Relaxed structures: Hf2TaNb3N6

One point defect at a time was put into Hf2TaNb3N6: N vacancy (site 3 of 6); Nb vacancy (site 1 of 3); Hf vacancy (site 1 of 2). The perfect cell has 48 atoms. Its lattice was held, and the atoms relaxed.

A neutral N vacancy (site 3 of 6) in Hf2TaNb3N6 (P3m1), 48-atom cell, relaxed in r2SCAN:
{"group": "P3m1", "cell": {"a": 6.035, "c": 16.644}, "sites": [["Hf", "1b", "1/3", "2/3", 0.7493], ["Hf", "1c", "2/3", "1/3", 0.5822], ["Hf", "3d", 0.1685, 0.337, 0.5836], ["Hf", "3d", 0.3325, 0.1662, 0.7482], ["N", "1a", 0, 0, 0.0005], ["N", "1a", 0, 0, 0.1682], ["N", "1a", 0, 0, 0.3344], ["N", "1a", 0, 0, 0.6649], ["N", "1a", 0, 0, 0.8355], ["N", "3d", 0.0003, 0.5001, 0.1681], ["N", "3d", 0.0006, 0.5003, 0.4967], ["N", "3d", 0.002, 0.501, 0.3325], ["N", "3d", 0.5001, 0.0002, 0.0003], ["N", "3d", 0.5001, 0.0002, 0.8356], ["N", "3d", 0.5005, 0.001, 0.666], ["Nb", "1b", "1/3", "2/3", 0.0834], ["Nb", "1b", "1/3", "2/3", 0.4171], ["Nb", "1c", "2/3", "1/3", 0.9162], ["Nb", "3d", 0.1669, 0.3339, 0.9165], ["Nb", "3d", 0.3332, 0.1666, 0.0836], ["Nb", "3d", 0.3364, 0.1682, 0.4182], ["Ta", "1c", "2/3", "1/3", 0.2511], ["Ta", "3d", 0.1666, 0.3331, 0.251]]}

A neutral N vacancy (site 3 of 6) in Hf2TaNb3N6 (P3m1), 48-atom cell, relaxed in PBEsol:
{"group": "P3m1", "cell": {"a": 6.01, "c": 16.481}, "sites": [["Hf", "1b", "1/3", "2/3", 0.7498], ["Hf", "1c", "2/3", "1/3", 0.5818], ["Hf", "3d", 0.1683, 0.3366, 0.5832], ["Hf", "3d", 0.3327, 0.1663, 0.7486], ["N", "1a", 0, 0, 0.0009], ["N", "1a", 0, 0, 0.168], ["N", "1a", 0, 0, 0.3343], ["N", "1a", 0, 0, 0.6647], ["N", "1a", 0, 0, 0.8365], ["N", "3d", 0.0004, 0.5002, 0.1678], ["N", "3d", 0.0005, 0.5002, 0.4959], ["N", "3d", 0.0016, 0.5008, 0.3319], ["N", "3d", 0.5001, 0.0001, 0.8365], ["N", "3d", 0.5002, 0.0003, 0.0008], ["N", "3d", 0.5002, 0.0005, 0.666], ["Nb", "1b", "1/3", "2/3", 0.0835], ["Nb", "1b", "1/3", "2/3", 0.4166], ["Nb", "1c", "2/3", "1/3", 0.9167], ["Nb", "3d", 0.1669, 0.3338, 0.9171], ["Nb", "3d", 0.3331, 0.1666, 0.0837], ["Nb", "3d", 0.3365, 0.1683, 0.4174], ["Ta", "1c", "2/3", "1/3", 0.2508], ["Ta", "3d", 0.1665, 0.333, 0.2508]]}

A neutral Nb vacancy (site 1 of 3) in Hf2TaNb3N6 (P3m1), 48-atom cell, relaxed in r2SCAN:
{"group": "P3m1", "cell": {"a": 6.035, "c": 16.644}, "sites": [["Hf", "1a", 0, 0, 0.5857], ["Hf", "1c", "2/3", "1/3", 0.7481], ["Hf", "3d", 0.1646, 0.3293, 0.7545], ["Hf", "3d", 0.5, 0.0001, 0.5865], ["N", "1b", "1/3", "2/3", 0.1646], ["N", "1b", "1/3", "2/3", 0.3316], ["N", "1b", "1/3", "2/3", 0.4987], ["N", "1b", "1/3", "2/3", 0.6692], ["N", "1b", "1/3", "2/3", 0.8379], ["N", "1b", "1/3", "2/3", 0.997], ["N", "3d", 0.3288, 0.1644, 0.6688], ["N", "3d", 0.3295, 0.1647, 0.1656], ["N", "3d", 0.3336, 0.1668, 0.3316], ["N", "3d", 0.3341, 0.167, 0.4984], ["N", "3d", 0.3468, 0.1734, 0.8351], ["N", "3d", 0.3474, 0.1737, 0.0007], ["Nb", "1c", "2/3", "1/3", 0.0827], ["Nb", "1c", "2/3", "1/3", 0.4169], ["Nb", "3d", 0.1654, 0.3308, 0.0781], ["Nb", "3d", 0.1665, 0.333, 0.4172], ["Nb", "3d", 0.5076, 0.0152, 0.916], ["Ta", "1a", 0, 0, 0.2485], ["Ta", "3d", 0.0002, 0.5001, 0.2482]]}

A neutral Nb vacancy (site 1 of 3) in Hf2TaNb3N6 (P3m1), 48-atom cell, relaxed in PBEsol:
{"group": "P3m1", "cell": {"a": 6.01, "c": 16.481}, "sites": [["Hf", "1a", 0, 0, 0.5852], ["Hf", "1c", "2/3", "1/3", 0.749], ["Hf", "3d", 0.1648, 0.3297, 0.7548], ["Hf", "3d", 0.5001, 0.0001, 0.5859], ["N", "1b", "1/3", "2/3", 0.1644], ["N", "1b", "1/3", "2/3", 0.3314], ["N", "1b", "1/3", "2/3", 0.4978], ["N", "1b", "1/3", "2/3", 0.6691], ["N", "1b", "1/3", "2/3", 0.8386], ["N", "1b", "1/3", "2/3", 0.9977], ["N", "3d", 0.3289, 0.1644, 0.6686], ["N", "3d", 0.3291, 0.1646, 0.1655], ["N", "3d", 0.3337, 0.1668, 0.3313], ["N", "3d", 0.334, 0.167, 0.4975], ["N", "3d", 0.3455, 0.1728, 0.8359], ["N", "3d", 0.3462, 0.1731, 0.0013], ["Nb", "1c", "2/3", "1/3", 0.0832], ["Nb", "1c", "2/3", "1/3", 0.4164], ["Nb", "3d", 0.1654, 0.3308, 0.0784], ["Nb", "3d", 0.1665, 0.333, 0.4167], ["Nb", "3d", 0.5065, 0.0129, 0.9165], ["Ta", "1a", 0, 0, 0.2485], ["Ta", "3d", 0.0001, 0.5001, 0.2481]]}

A neutral Hf vacancy (site 1 of 2) in Hf2TaNb3N6 (P3m1), 48-atom cell, relaxed in r2SCAN:
{"group": "P3m1", "cell": {"a": 6.035, "c": 16.644}, "sites": [["Hf", "1b", "1/3", "2/3", 0.582], ["Hf", "3d", 0.0104, 0.5052, 0.7509], ["Hf", "3d", 0.3257, 0.1628, 0.5877], ["N", "1c", "2/3", "1/3", 0.1673], ["N", "1c", "2/3", "1/3", 0.333], ["N", "1c", "2/3", "1/3", 0.4988], ["N", "1c", "2/3", "1/3", 0.6702], ["N", "1c", "2/3", "1/3", 0.8335], ["N", "1c", "2/3", "1/3", 0.999], ["N", "3d", 0.1652, 0.3304, 0.9996], ["N", "3d", 0.1658, 0.3317, 0.4979], ["N", "3d", 0.1667, 0.3335, 0.1672], ["N", "3d", 0.1669, 0.3338, 0.3328], ["N", "3d", 0.1717, 0.3434, 0.8361], ["N", "3d", 0.1724, 0.3447, 0.6647], ["Nb", "1a", 0, 0, 0.082], ["Nb", "1a", 0, 0, 0.4173], ["Nb", "1b", "1/3", "2/3", 0.9177], ["Nb", "3d", 0.3306, 0.1653, 0.9131], ["Nb", "3d", 0.5003, 0.0005, 0.0821], ["Nb", "3d", 0.5005, 0.0009, 0.4179], ["Ta", "1b", "1/3", "2/3", 0.2499], ["Ta", "3d", 0.3333, 0.1667, 0.2499]]}

A neutral Hf vacancy (site 1 of 2) in Hf2TaNb3N6 (P3m1), 48-atom cell, relaxed in PBEsol:
{"group": "P3m1", "cell": {"a": 6.01, "c": 16.481}, "sites": [["Hf", "1b", "1/3", "2/3", 0.5818], ["Hf", "3d", 0.0094, 0.5047, 0.751], ["Hf", "3d", 0.3279, 0.164, 0.5872], ["N", "1c", "2/3", "1/3", 0.167], ["N", "1c", "2/3", "1/3", 0.3325], ["N", "1c", "2/3", "1/3", 0.498], ["N", "1c", "2/3", "1/3", 0.6699], ["N", "1c", "2/3", "1/3", 0.8346], ["N", "1c", "2/3", "1/3", 0.9993], ["N", "3d", 0.165, 0.3301, 0], ["N", "3d", 0.1655, 0.331, 0.4971], ["N", "3d", 0.1667, 0.3335, 0.1669], ["N", "3d", 0.1669, 0.3337, 0.3325], ["N", "3d", 0.1711, 0.3422, 0.8371], ["N", "3d", 0.1714, 0.3429, 0.6652], ["Nb", "1a", 0, 0, 0.0823], ["Nb", "1a", 0, 0, 0.4169], ["Nb", "1b", "1/3", "2/3", 0.9186], ["Nb", "3d", 0.3308, 0.1654, 0.9138], ["Nb", "3d", 0.5003, 0.0005, 0.0823], ["Nb", "3d", 0.5004, 0.0008, 0.4173], ["Ta", "1b", "1/3", "2/3", 0.2496], ["Ta", "3d", 0.3334, 0.1667, 0.2497]]}
